Relaxed structures: SrF2

Superlattices of SrF2 and HgF2 were built with (001) interfaces. Each has n planes of Sr and then n of Hg, and n was varied. Each stands free: its atoms and lattice relaxed, so the two kinds of layer share one in-plane lattice. The two pure crystals are given unstrained, in the same structure.

SrHgF4 (P4/mmm), 1 + 1 superlattice, unstable to distortion according to a learned potential, relaxed in PBEsol (GPAW):
{"group": "P4/mmm", "cell": {"a": 4.007, "c": 5.643}, "sites": [["F", "4i", 0, 0.5, 0.2435], ["Hg", "1a", 0, 0, 0], ["Sr", "1d", 0.5, 0.5, 0.5]]}

SrHgF4 (P4/mmm), 1 + 1 superlattice, unstable to distortion according to a learned potential, relaxed in r2SCAN (VASP):
{"group": "P4/mmm", "cell": {"a": 4.021, "c": 5.668}, "sites": [["F", "4i", 0, 0.5, 0.2429], ["Hg", "1a", 0, 0, 0], ["Sr", "1d", 0.5, 0.5, 0.5]]}

SrHgF4 (P4/nmm), 2 + 2 superlattice, unstable to distortion according to a learned potential, relaxed in PBEsol (GPAW):
{"group": "P4/nmm", "origin": 2, "cell": {"a": 4.003, "c": 11.29}, "sites": [["F", "2a", 0.25, 0.75, 0], ["F", "2b", 0.25, 0.75, 0.5], ["F", "4f", 0.25, 0.75, 0.2424], ["Hg", "2c", 0.25, 0.25, 0.1201], ["Sr", "2c", 0.25, 0.25, 0.6294]]}

SrHgF4 (P4/nmm), 2 + 2 superlattice, unstable to distortion according to a learned potential, relaxed in r2SCAN (VASP):
{"group": "P4/nmm", "origin": 2, "cell": {"a": 4.018, "c": 11.338}, "sites": [["F", "2a", 0.25, 0.75, 0], ["F", "2b", 0.25, 0.75, 0.5], ["F", "4f", 0.25, 0.75, 0.2416], ["Hg", "2c", 0.25, 0.25, 0.1197], ["Sr", "2c", 0.25, 0.25, 0.6298]]}

HgF2 (Fm-3m), relaxed in HSE06 (VASP):
{"group": "Fm-3m", "cell": {"a": 5.573}, "sites": [["F", "8c", 0.25, 0.25, 0.25], ["Hg", "4a", 0, 0, 0]]}
